Relaxed structures: TaCrGe

In TaCrGe, every Cr atom was replaced by V, Nb, W or Re. Each began in the structure of TaCrGe, and the atoms and the lattice relaxed within its symmetry.

TaCrGe (P-62m), relaxed in r2SCAN (GPAW):
{"group": "P-62m", "cell": {"a": 6.73, "c": 3.321}, "sites": [["Cr", "3g", 0, 0.7418, 0.5], ["Ge", "1a", 0, 0, 0], ["Ge", "2d", "1/3", "2/3", 0.5], ["Ta", "3f", 0, 0.4018, 0]]}

TaCrGe (P-62m), relaxed in HSE06 (our DFT code):
{"group": "P-62m", "cell": {"a": 6.732, "c": 3.282}, "sites": [["Cr", "3g", 0, 0.7398, 0.5], ["Ge", "1a", 0, 0, 0], ["Ge", "2d", "1/3", "2/3", 0.5], ["Ta", "3f", 0, 0.3982, 0]]}

TaVGe (P-62m), spin-polarized, relaxed in PBEsol (our DFT code):
{"group": "P-62m", "cell": {"a": 6.752, "c": 3.421}, "sites": [["Ge", "1a", 0, 0, 0], ["Ge", "2d", "1/3", "2/3", 0.5], ["Ta", "3f", 0, 0.4082, 0], ["V", "3g", 0, 0.7435, 0.5]]}

TaVGe (P-62m), spin-polarized, relaxed in r2SCAN (GPAW) (doubtful):
{"group": "P-62m", "cell": {"a": 6.805, "c": 3.468}, "sites": [["Ge", "1a", 0, 0, 0], ["Ge", "2d", "1/3", "2/3", 0.5], ["Ta", "3f", 0, 0.4079, 0], ["V", "3g", 0, 0.7438, 0.5]]}

TaNbGe (P-62m), relaxed in r2SCAN (GPAW):
{"group": "P-62m", "cell": {"a": 7.18, "c": 3.422}, "sites": [["Ge", "1a", 0, 0, 0], ["Ge", "2d", "1/3", "2/3", 0.5], ["Nb", "3g", 0, 0.7344, 0.5], ["Ta", "3f", 0, 0.4047, 0]]}

TaNbGe (P-62m), relaxed in HSE06 (our DFT code):
{"group": "P-62m", "cell": {"a": 7.168, "c": 3.409}, "sites": [["Ge", "1a", 0, 0, 0], ["Ge", "2d", "1/3", "2/3", 0.5], ["Nb", "3g", 0, 0.7337, 0.5], ["Ta", "3f", 0, 0.4074, 0]]}

TaWGe (P-62m), relaxed in PBEsol (our DFT code):
{"group": "P-62m", "cell": {"a": 7.038, "c": 3.3}, "sites": [["Ge", "1a", 0, 0, 0], ["Ge", "2d", "1/3", "2/3", 0.5], ["Ta", "3f", 0, 0.3972, 0], ["W", "3g", 0, 0.7368, 0.5]]}

TaWGe (P-62m), relaxed in HSE06 (our DFT code):
{"group": "P-62m", "cell": {"a": 7.039, "c": 3.326}, "sites": [["Ge", "1a", 0, 0, 0], ["Ge", "2d", "1/3", "2/3", 0.5], ["Ta", "3f", 0, 0.398, 0], ["W", "3g", 0, 0.7372, 0.5]]}

TaReGe (P-62m), unstable to distortion according to a learned potential, relaxed in r2SCAN (GPAW):
{"group": "P-62m", "cell": {"a": 7.063, "c": 3.214}, "sites": [["Ge", "1a", 0, 0, 0], ["Ge", "2d", "1/3", "2/3", 0.5], ["Re", "3g", 0, 0.7276, 0.5], ["Ta", "3f", 0, 0.3912, 0]]}

TaReGe (P-62m), unstable to distortion according to a learned potential, relaxed in HSE06 (our DFT code):
{"group": "P-62m", "cell": {"a": 7.075, "c": 3.178}, "sites": [["Ge", "1a", 0, 0, 0], ["Ge", "2d", "1/3", "2/3", 0.5], ["Re", "3g", 0, 0.7254, 0.5], ["Ta", "3f", 0, 0.3894, 0]]}

TaReGe (P-62m), held on the lattice of TaCrGe, relaxed in PBEsol (our DFT code):
{"group": "P-62m", "cell": {"a": 6.694, "c": 3.302}, "sites": [["Ge", "1a", 0, 0, 0], ["Ge", "2d", "1/3", "2/3", 0.5], ["Re", "3g", 0, 0.7393, 0.5], ["Ta", "3f", 0, 0.4016, 0]]}

TaReGe (P-62m), held on the lattice of TaCrGe, relaxed in r2SCAN (GPAW):
{"group": "P-62m", "cell": {"a": 6.73, "c": 3.321}, "sites": [["Ge", "1a", 0, 0, 0], ["Ge", "2d", "1/3", "2/3", 0.5], ["Re", "3g", 0, 0.7394, 0.5], ["Ta", "3f", 0, 0.4017, 0]]}

TaReGe (P-62m), held on the lattice of TaCrGe, relaxed in HSE06 (our DFT code):
{"group": "P-62m", "cell": {"a": 6.732, "c": 3.281}, "sites": [["Ge", "1a", 0, 0, 0], ["Ge", "2d", "1/3", "2/3", 0.5], ["Re", "3g", 0, 0.7385, 0.5], ["Ta", "3f", 0, 0.4005, 0]]}
